Relaxed structures: CoF2

One point defect at a time was put into CoF2: F vacancy; Co vacancy. The perfect cell has 24 atoms. Its lattice was held, and the atoms relaxed.

A neutral F vacancy in CoF2 (P42/mnm), 24-atom cell, spin-polarized, relaxed in PBEsol (GPAW):
{"group": "Imm2", "cell": {"a": 6.535, "b": 12.788, "c": 6.535}, "sites": [["Co", "2a", 0, 0, 0.0219], ["Co", "2b", 0, 0.5, 0.9994], ["Co", "4d", 0, 0.1181, 0.4886], ["Co", "4d", 0, 0.25, 0.9978], ["Co", "4d", 0, 0.3741, 0.5021], ["F", "2a", 0, 0, 0.6874], ["F", "2b", 0, 0.5, 0.3041], ["F", "2b", 0, 0.5, 0.6953], ["F", "4d", 0, 0.2483, 0.6962], ["F", "4d", 0, 0.2492, 0.3028], ["F", "8e", 0.1941, 0.1224, 0.0118], ["F", "8e", 0.1991, 0.3768, 0.9915]]}

A neutral Co vacancy in CoF2 (P42/mnm), 24-atom cell, spin-polarized, relaxed in PBEsol (GPAW):
{"group": "Immm", "cell": {"a": 6.535, "b": 6.535, "c": 12.788}, "sites": [["Co", "2c", 0, 0, 0.5], ["Co", "4i", 0, 0, 0.2428], ["Co", "4j", 0, 0.5, 0.119], ["Co", "4j", 0, 0.5, 0.3726], ["F", "4g", 0, 0.3141, 0], ["F", "4h", 0, 0.3033, 0.5], ["F", "8l", 0, 0.3044, 0.2447], ["F", "8m", 0.1926, 0, 0.3732], ["F", "8m", 0.2149, 0, 0.1397]]}
